Crystal record: Ba2SrSnO (P4/mmm)

This crystal was derived from Ba3SnO (Pm-3m) by replacing 33.3% of the Ba by Sr in an ordered pattern.

r2SCAN: meta-GGA DFT (our DFT code), gave the structure
PBEsol: plane-wave DFT (VASP), relaxed for itself
SevenNet-0: machine-learned potential, relaxed for itself
LAK: meta-GGA DFT (VASP), relaxed for itself

Computing times, on virtual CPUs of a shared AMD EPYC server
Method | k-points | One run
r2SCAN (our DFT code) | 5×5×5 | 20 s on 1 CPU
r2SCAN (VASP) | 5×5×5 | not given
PBEsol (VASP) | 5×5×5 | not given
MS0 (VASP) | 5×5×5 | not given
LAK (VASP) | 5×5×5 | not given
HSE06 (our DFT code) | 3×3×3 | 27 s on 1 CPU
HISS (our DFT code) | 3×3×3 | 31 s on 1 CPU
HSE06 (VASP) | 3×3×3 | not given
SevenNet-0 | n/a | under 1 s on 1 CPU
One run is the wall time to compute the 5-atom cell from scratch, at fixed geometry with those k-points, plus any analysis of its bands, orbitals and charges, which differs between methods. Semilocal runs correct the energies, forces and stresses of HSE06 (our DFT code), HISS (our DFT code) and HSE06 (VASP) for a coarse k-mesh, and a single run's time leaves them out.

The crystal is tetragonal (P4/mmm). Its primitive cell in extended XYZ format, in Å:
5
Lattice="5.2587 0 0 0 5.4309 0 0 0 5.4309" pbc="T T T"
O 2.629 2.715 2.715
Sn 0 0 0
Sr 0 2.715 2.715
Ba 2.629 0 2.715
Ba 2.629 2.715 0

Property | r2SCAN | PBEsol | SevenNet-0 | LAK
Formation energy (eV/atom) | −1.625 | −1.520 | −1.479 | −1.555
Volume per atom (Å³) | 31.02 | 29.80 | 31.78 | 32.22
Bulk modulus (GPa) | n/a | 44 | 41 | n/a
Shear modulus (GPa) | n/a | 30 | 18 | n/a
Debye temperature from elasticity (K) | n/a | 247 | 197 | n/a

It has no band gap in r2SCAN. It has none in HISS either.

At 0 K, r2SCAN finds no imaginary vibration at the zone centre, though SevenNet-0 finds a vibration that is very soft or unstable.